Crystal record: Pt2Pd9Cu (P4/mmm)

The starting structure is a calculated one from the Alexandria database (agm005838240).

How was it computed?
Our DFT code relaxed the cell in r2SCAN, with our DFT code's soft PAW datasets, plane waves to 500 eV, Gaussian smearing of 0.1 eV. A copy was also relaxed with PBEsol (our DFT code), the machine-learned potential PET-MAD-S 1.6 and the hybrid HSE06 (our DFT code).

Computing times, on virtual CPUs of a shared AMD EPYC server
Method | k-points | One run
r2SCAN (our DFT code) | 9×9×3 | 70 s on 1 CPU
r2SCAN (VASP) | 9×9×3 | not given
PBEsol (our DFT code) | 9×9×3 | 58 s on 1 CPU
r2SCAN+D3(BJ)-ATM+SOC (our DFT code) | 9×9×3 | 76 s on 4 CPUs
HSE06 (our DFT code) | 9×9×3 | 73 s on 12 CPUs
PET-MAD-S 1.6 | n/a | under 1 s on 1 CPU
One run is the wall time to compute the 12-atom cell from scratch, at fixed geometry with those k-points, plus any analysis of its bands, orbitals and charges, which differs between methods.

HSE06 tends to make a metal's bands too wide and its moments too large, so a GGA is often nearer to measurement. The density of states is a broadened average over interpolated bands, and can be 20% or more from the value at the Fermi level itself.

What does the calculation predict?
Property | r2SCAN | PBEsol | PET-MAD-S 1.6 | HSE06
Formation energy (eV/atom) | −0.035 | −0.028 | −0.053 | −0.058
Bulk modulus (GPa) | n/a | 216 | 182 | 187
Density of states within 0.4 eV of E_F (states/eV per atom) | 1.44 | 1.50 | n/a | 0.97
Shear modulus (GPa) | n/a | 62 | 48 | 45

What is known of its stability?
At 0 K, PBEsol finds no imaginary vibration at the zone centre.

Where are the atoms?
data_Pt2Pd9Cu
_symmetry_space_group_name_H-M 'P4/mmm'
_symmetry_Int_Tables_number 123
_cell_length_a 3.894
_cell_length_b 3.894
_cell_length_c 11.637
_cell_angle_alpha 90
_cell_angle_beta 90
_cell_angle_gamma 90
loop_
_atom_site_label
_atom_site_fract_x
_atom_site_fract_y
_atom_site_fract_z
Cu1 0.5 0.5 0
Pd1 0 0 0
Pd2 0 0.5 0.5
Pd3 0 0 0.329
Pd4 0 0.5 0.161
Pt1 0.5 0.5 0.333